Monoclinic Tl2VO2F from first principles

The starting structure is that of Li2CoO2F (P-3m1), with Co replaced by V, and Li replaced by Tl.

Method
VASP relaxed the atoms and the lattice in PBE+U, with PBE PAW potentials (O, F, V_pv, Tl_d), a 520 eV cutoff, Gaussian smearing of 0.05 eV, U = 3.25 eV on V d and 7×4×1 k-points along the computed cell's own vectors. r2SCAN was run once at that geometry, with no U, from the same starting spins. The spins are collinear and spin–orbit coupling is left out, so no moment has an orbital part. An atom's moment is the part within a sphere round it, so the atoms' moments needn't add up to the cell's. In a test, such moments on V to Ni lay typically 0.2 to 0.4 μB from measured ordered moments. In a test, a search of spin orders like the one below ended with antiparallel spins for three in four known antiferromagnets, and with parallel ones for seven in eight ferromagnets.

Computing times, on virtual CPUs of a shared Intel Xeon server
Method | k-points | Work | Runs | Total CPU time
PBE+U (VASP) | 7×4×1 | 1 cell of 24 atoms, relaxed | 17 | 17 h
r2SCAN (VASP) | 7×4×1 | 1 cell of 24 atoms, fixed geometry | 1 | 2.3 h
A total includes any relaxation, mostly from another method's geometry, and further runs for band edges, spin states, other properties or references, whose cells and meshes can differ.

A machine-learned potential finds that the relaxed structure, once disturbed, distorts and gains about 117 meV per atom or more. The atoms moved far, or the cell changed much in shape, as it relaxed. So its bonds may not be those of the starting structure. In a metal, r2SCAN tends to overstate moments. The PBE+U formation energy is against the pure elements, each relaxed by the same method but with no U on V. It includes the fitted corrections of Wang et al. (2021) that the Materials Project uses: −0.687 eV for each O, −0.462 eV for each F and −1.700 eV for each V. In a test on known compounds, such values lay typically 0.05 eV per atom from measured enthalpies, and over 0.18 in one case of ten. It doesn't show whether the crystal is stable against other compounds.

Structure
The crystal is monoclinic (C2/m). Its 24-atom cell in fractional coordinates:
a, b, c = 3.295, 5.588, 20.582 Å; α, β, γ = 90.57°, 90°, 90°
O 0.5 0.165 0.1056
O 0 0.335 0.8944
O 0 0.0078 0.2014
O 0 0.9922 0.7986
O 0 0.665 0.1056
O 0.5 0.835 0.8944
O 0.5 0.5078 0.2014
O 0.5 0.4922 0.7986
F 0.5 0.1637 0.5963
F 0 0.3363 0.4037
F 0 0.6637 0.5963
F 0.5 0.8363 0.4037
V 0.5 0.164 0.8462
V 0 0.336 0.1538
V 0 0.664 0.8462
V 0.5 0.836 0.1538
Tl 0.5 0.1673 0.3087
Tl 0 0.3327 0.6913
Tl 0 0 0
Tl 0 0 0.5
Tl 0 0.6673 0.3087
Tl 0.5 0.8327 0.6913
Tl 0.5 0.5 0
Tl 0.5 0.5 0.5

Spin moments in μB, in the same order of atoms:
PBE+U: 0.00 0.00 0.00 0.00 0.00 0.00 0.00 0.00 0.00 0.00 0.00 0.00 1.88 −1.88 −1.88 1.88 0.00 0.00 0.00 0.00 0.00 0.00 0.00 0.00
r2SCAN: 0.00 0.00 0.00 0.00 0.00 0.00 0.00 0.00 0.00 0.00 0.00 0.00 1.77 −1.77 −1.77 1.77 0.00 0.00 0.00 0.00 0.00 0.00 0.00 0.00

Results
Property | Method and value
Net spin moment of the 24-atom cell | PBE+U gives 0.00 μB, r2SCAN gives 0.02 μB
Formation energy | PBE+U gives −1.749 eV/atom
Volume | PBE+U gives 15.79 Å³ per atom

In PBE+U the state given has antiparallel spins that cancel, and no gap or one of under 0.1 eV. Its spins started with sizes of 3 μB on V. The cell was doubled to hold this order. The crystal was first relaxed from a start with parallel spins, and two other patterns of signs were then tried at that geometry. The lower lay 370 meV per atom of V below the first state, so it was relaxed in its turn and is the one given. The first had parallel spins, with a net moment of 7.08 μB for this cell. An order that wasn't tried may lie lower. The relaxation kept the symmetry of the atoms and their starting spins. Any distortions of under 0.02 Å were then averaged out. The crystal started in the space group P-3m1 and ended in C2/m. That change may belong to this one state at 0 K, and need not be seen in a sample.